Relaxed structures: Mg2ZnO3

One point defect at a time was put into Mg2ZnO3: Mg vacancy (site 1 of 3); Mg-on-Zn antisite. The perfect cell has 48 atoms. Its lattice was held, and the atoms relaxed.

Mg2ZnO3 (Pmmm), relaxed in PBEsol (VASP):
{"group": "Pmmm", "cell": {"a": 2.996, "b": 4.229, "c": 8.978}, "sites": [["Mg", "1c", 0, 0, 0.5], ["Mg", "1f", 0.5, 0.5, 0], ["Mg", "2q", 0, 0, 0.1668], ["O", "1b", 0.5, 0, 0], ["O", "1g", 0, 0.5, 0.5], ["O", "2r", 0, 0.5, 0.1623], ["O", "2s", 0.5, 0, 0.3331], ["Zn", "2t", 0.5, 0.5, 0.3316]]}

A neutral Mg vacancy (site 1 of 3) in Mg2ZnO3 (Pmmm), 48-atom cell, spin-polarized, relaxed in PBEsol (VASP):
{"group": "Fmm2", "cell": {"a": 8.458, "b": 11.983, "c": 17.955}, "sites": [["Mg", "4a", 0, 0, 0.0819], ["Mg", "4a", 0, 0, 0.2544], ["Mg", "4a", 0, 0, 0.5779], ["Mg", "4a", 0, 0, 0.7508], ["Mg", "4a", 0, 0, 0.917], ["Mg", "8c", 0, 0.2456, 0.4175], ["Mg", "8c", 0, 0.2473, 0.7498], ["Mg", "8c", 0, 0.2476, 0.0831], ["Mg", "16e", 0.2427, 0.1226, 0.4977], ["O", "8b", 0.25, 0.25, 0.0839], ["O", "8b", 0.25, 0.25, 0.2498], ["O", "8b", 0.25, 0.25, 0.4175], ["O", "8c", 0, 0.1242, 0.6679], ["O", "8c", 0, 0.1243, 0.1664], ["O", "8c", 0, 0.1246, 0.8326], ["O", "8c", 0, 0.1247, 0.0006], ["O", "8c", 0, 0.1331, 0.3279], ["O", "8c", 0, 0.1333, 0.5054], ["O", "8d", 0.2364, 0, 0.9166], ["O", "8d", 0.2491, 0, 0.2493], ["O", "8d", 0.2493, 0, 0.5822], ["Zn", "16e", 0.2422, 0.1218, 0.3372], ["Zn", "16e", 0.2498, 0.1249, 0.6652]]}

A neutral Mg-on-Zn antisite in Mg2ZnO3 (Pmmm), 48-atom cell, relaxed in PBEsol (VASP):
{"group": "Fmm2", "cell": {"a": 8.458, "b": 11.983, "c": 17.955}, "sites": [["Mg", "4a", 0, 0, 0.0413], ["Mg", "4a", 0, 0, 0.3748], ["Mg", "4a", 0, 0, 0.8748], ["Mg", "8c", 0, 0.2492, 0.8754], ["Mg", "16e", 0.2493, 0.125, 0.625], ["Mg", "16e", 0.2496, 0.1249, 0.4584], ["Mg", "16e", 0.25, 0.1251, 0.7916], ["O", "8b", 0.25, 0.25, 0.0416], ["O", "8b", 0.25, 0.25, 0.2083], ["O", "8b", 0.25, 0.25, 0.3752], ["O", "8c", 0, 0.1233, 0.9571], ["O", "8c", 0, 0.1236, 0.1241], ["O", "8c", 0, 0.125, 0.4562], ["O", "8c", 0, 0.125, 0.6249], ["O", "8c", 0, 0.1251, 0.7939], ["O", "8c", 0, 0.1252, 0.2938], ["O", "8d", 0.247, 0, 0.0416], ["O", "8d", 0.2497, 0, 0.3749], ["O", "8d", 0.2497, 0, 0.7085], ["Zn", "4a", 0, 0, 0.2092], ["Zn", "4a", 0, 0, 0.5408], ["Zn", "4a", 0, 0, 0.7094], ["Zn", "8c", 0, 0.249, 0.2087], ["Zn", "8c", 0, 0.2495, 0.0407]]}
